Relaxed structures: Ti2PdZn

In strained Ti2PdZn, one Pd atom in 8 was replaced by Co, Cd or Pt. All runs used one cell of 32 atoms, in which the atoms and the lattice normal to the strained plane relaxed.

Ti2PdZn (P4/mmm), under -1% of biaxial strain in the (001) plane, relaxed in PBEsol:
{"group": "P4/mmm", "cell": {"a": 3.157, "c": 6.038}, "sites": [["Pd", "1d", 0.5, 0.5, 0.5], ["Ti", "2g", 0, 0, 0.2474], ["Zn", "1c", 0.5, 0.5, 0]]}

Co substituting for Pd in Ti2PdZn (P4/mmm), under -1% of biaxial strain in the (001) plane, 1 in 8, relaxed in PBEsol:
{"group": "I4/mmm", "cell": {"a": 8.93, "c": 11.992}, "sites": [["Co", "2a", 0, 0, 0], ["Pd", "2b", 0, 0, 0.5], ["Pd", "4c", 0, 0.5, 0], ["Pd", "8h", 0.2409, 0.2409, 0.5], ["Ti", "16n", 0, 0.239, 0.1205], ["Ti", "16n", 0, 0.2539, 0.371], ["Zn", "4d", 0, 0.5, 0.25], ["Zn", "4e", 0, 0, 0.2555], ["Zn", "8f", 0.25, 0.25, 0.25]]}

Cd substituting for Pd in Ti2PdZn (P4/mmm), under -1% of biaxial strain in the (001) plane, 1 in 8, relaxed in PBEsol:
{"group": "I4/mmm", "cell": {"a": 8.93, "c": 12.196}, "sites": [["Cd", "2a", 0, 0, 0], ["Pd", "2b", 0, 0, 0.5], ["Pd", "4c", 0, 0.5, 0], ["Pd", "8h", 0.2391, 0.2391, 0], ["Ti", "16n", 0, 0.247, 0.3768], ["Ti", "16n", 0, 0.2564, 0.1309], ["Zn", "4d", 0, 0.5, 0.25], ["Zn", "4e", 0, 0, 0.2481], ["Zn", "8f", 0.25, 0.25, 0.25]]}

Pt substituting for Pd in Ti2PdZn (P4/mmm), under -1% of biaxial strain in the (001) plane, 1 in 8, relaxed in PBEsol:
{"group": "I4/mmm", "cell": {"a": 8.93, "c": 12.078}, "sites": [["Pd", "2b", 0, 0, 0.5], ["Pd", "4c", 0, 0.5, 0], ["Pd", "8h", 0.247, 0.247, 0.5], ["Pt", "2a", 0, 0, 0], ["Ti", "16n", 0, 0.2486, 0.1253], ["Ti", "16n", 0, 0.2508, 0.3731], ["Zn", "4d", 0, 0.5, 0.25], ["Zn", "4e", 0, 0, 0.2522], ["Zn", "8f", 0.25, 0.25, 0.25]]}
